Relaxed structures: MgCd5S3Se3

In MgCd5S3Se3, every Cd atom was replaced by Mn, Zn or Hg. Each began in the structure of MgCd5S3Se3, and the atoms and the lattice relaxed within its symmetry.

MgMn5S3Se3 (P3m1), held on the lattice of MgCd5S3Se3, spin-polarized, relaxed in PBE (Quantum ESPRESSO):
{"group": "P3m1", "cell": {"a": 4.269, "c": 20.863}, "sites": [["Mg", "1b", "1/3", "2/3", 0.0009], ["Mn", "1b", "1/3", "2/3", 0.3353], ["Mn", "1b", "1/3", "2/3", 0.668], ["Mn", "1c", "2/3", "1/3", 0.1607], ["Mn", "1c", "2/3", "1/3", 0.4932], ["Mn", "1c", "2/3", "1/3", 0.8426], ["S", "1b", "1/3", "2/3", 0.1246], ["S", "1b", "1/3", "2/3", 0.4567], ["S", "1c", "2/3", "1/3", 0.9627], ["Se", "1b", "1/3", "2/3", 0.7969], ["Se", "1c", "2/3", "1/3", 0.2899], ["Se", "1c", "2/3", "1/3", 0.6225]]}
